Relaxed structures: RbBrCl2

One point defect at a time was put into RbBrCl2: Br vacancy; Rb vacancy; Kr interstitial. The perfect cell has 32 atoms. Its lattice was held, and the atoms relaxed.

A neutral Br vacancy in RbBrCl2 (P63/mmc), 32-atom cell, spin-polarized, relaxed in r2SCAN (VASP):
{"group": "P-6m2", "cell": {"a": 10.685, "c": 14.559}, "sites": [["Br", "1f", "2/3", "1/3", 0.5], ["Br", "3j", 0.5015, 0.0029, 0], ["Br", "3k", 0.1702, 0.3404, 0.5], ["Cl", "2g", 0, 0, 0.171], ["Cl", "2i", "2/3", "1/3", 0.3347], ["Cl", "6n", 0.1699, 0.3398, 0.3352], ["Cl", "6n", 0.5016, 0.0032, 0.1653], ["Rb", "2h", "1/3", "2/3", 0.2404], ["Rb", "6n", 0.3265, 0.1633, 0.2471]]}

A neutral Br vacancy in RbBrCl2 (P63/mmc), 32-atom cell, spin-polarized, relaxed in PBEsol (VASP):
{"group": "P-6m2", "cell": {"a": 10.624, "c": 14.371}, "sites": [["Br", "1f", "2/3", "1/3", 0.5], ["Br", "3j", 0.5012, 0.0024, 0], ["Br", "3k", 0.1709, 0.3418, 0.5], ["Cl", "2g", 0, 0, 0.1748], ["Cl", "2i", "2/3", "1/3", 0.3338], ["Cl", "6n", 0.1704, 0.3407, 0.3342], ["Cl", "6n", 0.5014, 0.0028, 0.1663], ["Rb", "2h", "1/3", "2/3", 0.2409], ["Rb", "6n", 0.3241, 0.162, 0.2459]]}

A neutral Rb vacancy in RbBrCl2 (P63/mmc), 32-atom cell, spin-polarized, relaxed in r2SCAN (VASP):
{"group": "P-3m1", "cell": {"a": 10.685, "c": 14.559}, "sites": [["Br", "2d", "1/3", "2/3", 0.7511], ["Br", "6i", 0.1691, 0.3381, 0.2477], ["Cl", "2d", "1/3", "2/3", 0.5864], ["Cl", "2d", "1/3", "2/3", 0.9166], ["Cl", "6i", 0.1681, 0.3363, 0.4161], ["Cl", "6i", 0.1682, 0.3363, 0.0868], ["Rb", "1b", 0, 0, 0.5], ["Rb", "3e", 0, 0.5, 0], ["Rb", "3f", 0, 0.5, 0.5]]}

A neutral Rb vacancy in RbBrCl2 (P63/mmc), 32-atom cell, spin-polarized, relaxed in PBEsol (VASP):
{"group": "P-3m1", "cell": {"a": 10.624, "c": 14.371}, "sites": [["Br", "2d", "1/3", "2/3", 0.7509], ["Br", "6i", 0.1703, 0.3406, 0.2487], ["Cl", "2d", "1/3", "2/3", 0.5847], ["Cl", "2d", "1/3", "2/3", 0.917], ["Cl", "6i", 0.168, 0.3361, 0.4176], ["Cl", "6i", 0.1707, 0.3413, 0.0862], ["Rb", "1b", 0, 0, 0.5], ["Rb", "3e", 0, 0.5, 0], ["Rb", "3f", 0, 0.5, 0.5]]}

A neutral Kr interstitial in RbBrCl2 (P63/mmc), 32-atom cell, relaxed in r2SCAN (VASP):
33
Lattice="10.6854 0 0 -5.3427 9.2539 0 0 0 14.5591" pbc="T T T"
Rb 2.628 5.06 0.267
Cl -0.194 3.583 1.215
Cl -2.633 8.066 1.233
Cl 2.655 8.267 1.195
Cl 5.366 3.29 1.274
Br 3 7.593 3.482
Br 0.082 3.029 3.564
Br -2.544 7.62 3.614
Br 5.502 3 3.666
Cl 3.335 6.945 5.779
Cl 0.37 2.503 5.889
Cl -2.456 7.17 5.986
Rb 0.506 8.645 5.973
Cl 5.642 2.705 6.067
Rb 2.916 4.114 7.485
Rb 5.613 8.708 7.453
Rb -2.152 3.956 7.677
Cl 7.963 0.691 8.318
Cl 0.36 6.137 8.267
Cl 5.724 5.578 8.639
Kr 4.112 0.423 9.018
Cl 0.666 2.318 9.141
Br 7.943 1.289 10.65
Br 0.194 6.257 10.666
Br 5.463 6.105 10.98
Br 1.642 2.206 11.308
Cl 7.961 1.895 13.001
Cl 0.013 6.383 13.085
Cl 5.189 6.634 13.322
Cl 2.728 2.071 13.488
Rb 5.337 0.283 14.255
Rb -2.801 5.007 14.352
Rb 0.012 0.529 14.472

A neutral Kr interstitial in RbBrCl2 (P63/mmc), 32-atom cell, relaxed in PBEsol (VASP):
33
Lattice="10.6235 0 0 -5.3118 9.2003 0 0 0 14.3711" pbc="T T T"
Rb 2.622 4.995 0.152
Cl 2.674 8.15 1.134
Cl 5.315 3.272 1.239
Cl -0.135 3.497 1.163
Cl -2.616 7.994 1.213
Br 2.961 7.553 3.432
Br 0.085 3.011 3.515
Br 5.444 2.982 3.617
Br -2.53 7.598 3.582
Cl 3.255 6.969 5.738
Cl 0.325 2.545 5.845
Cl -2.444 7.192 5.947
Cl 5.579 2.686 5.999
Rb 0.482 8.619 5.961
Rb 2.873 4.125 7.335
Rb 5.549 8.698 7.315
Rb -2.176 3.979 7.565
Cl 7.934 0.77 8.2
Cl 0.328 6.082 8.176
Cl 5.648 5.59 8.463
Kr 4.155 0.41 9.001
Cl 0.701 2.301 8.98
Br 7.915 1.312 10.531
Br 0.166 6.216 10.559
Br 5.441 6.064 10.802
Br 1.668 2.159 11.135
Cl 7.919 1.854 12.878
Cl -0.012 6.36 12.958
Cl 5.226 6.538 13.146
Cl 2.729 1.999 13.307
Rb 5.32 0.27 14.137
Rb 0.029 0.475 14.237
Rb -2.754 4.938 14.233
